Cubic RuPdAs from first principles

This crystal was derived from RuPdP (F-43m) by replacing P by As.

The geometry is from r2SCAN (our DFT code, 500 eV cutoff) under symmetry constraints. Single-point runs followed with RPA@r2SCAN (VASP). Values from the hybrid HSE06 (our DFT code) and PBEsol (our DFT code) follow a separate relaxation.

Computing times, on virtual CPUs of a shared AMD EPYC server
Method | k-points | One run
r2SCAN (our DFT code) | 11×11×11 | 23 s on 1 CPU
r2SCAN (GPAW) | 11×11×11 | not given
PBEsol (our DFT code) | 11×11×11 | 15 s on 1 CPU
MS1 (VASP) | 11×11×11 | not given
r2SCAN+rVV10 (VASP) | 11×11×11 | not given
HSE06 (our DFT code) | 9×9×9 | 28 s on 4 CPUs
RPA@r2SCAN (VASP) | n/a | not given
PBEsol+DMFT (w2dynamics) | 18×18×18 | not given
One run is the wall time to compute the 3-atom cell from scratch, at fixed geometry with those k-points, plus any analysis of its bands, orbitals and charges, which differs between methods. The RPA's time for a cell covers about twenty starts of its program, on the primitive cell and several k-meshes, which count as one run. DMFT's k-points and times are for primitive cells, which can have fewer atoms, and one run covers its bands and all the iterations of its loop.

The RPA's numerical error is about 5 meV per atom in a crystal with a clear gap and 15 in one without, or at times three times that, so it doesn't resolve smaller differences. The Fermi velocity is from interpolated bands, which at times puts it 10 to 20% too low. HSE06 tends to make a metal's bands too wide and its moments too large, so a GGA is often nearer to measurement. The density of states is a broadened average over interpolated bands, and can be 20% or more from the value at the Fermi level itself.

The crystal is cubic (F-43m). Its primitive cell in POSCAR format:
RuPdAs
1.0
0 2.8727 2.8727
2.8727 0 2.8727
2.8727 2.8727 0
As Ru Pd
1 1 1
Direct
0.75 0.75 0.75
0 0 0
0.5 0.5 0.5

Formation energy (eV/atom): r2SCAN gives −0.238, HSE06 gives −0.361, PBEsol gives −0.202, RPA@r2SCAN gives −0.207
Volume per atom (Å³): r2SCAN gives 15.80, HSE06 gives 15.50, PBEsol gives 15.54
Bulk modulus (GPa): HSE06 gives 205, PBEsol gives 202
Density of states at E_F (states/eV per atom): r2SCAN gives 0.44, HSE06 gives 0.34, PBEsol gives 0.45
Shear modulus (GPa): HSE06 gives 80, PBEsol gives 78
Debye temperature from elasticity (K): HSE06 gives 378, PBEsol gives 372
Highest phonon at Γ (cm⁻¹): HSE06 gives 248, PBEsol gives 249
Mean Fermi velocity (10⁵ m/s): r2SCAN gives 6.5, HSE06 gives 8.5, PBEsol gives 6.4

It has no band gap in r2SCAN, and the states at the Fermi level are mainly Ru d. It has none in HSE06 either. Dynamical mean-field theory (PBEsol+DMFT in w2dynamics; U = 5.1 eV and J = 0.7 eV on Pd d; U = 4.7 eV and J = 0.62 eV on Ru d; a static U of 2 eV on As p) describes the paramagnet at 600 K. Such results depend on U and J, and some true Mott insulators stay metals. The paramagnet is a Fermi liquid. It has a mass enhancement of 1.2 and no large unscreened d moment.

At 0 K, PBEsol finds no imaginary vibration at the zone centre.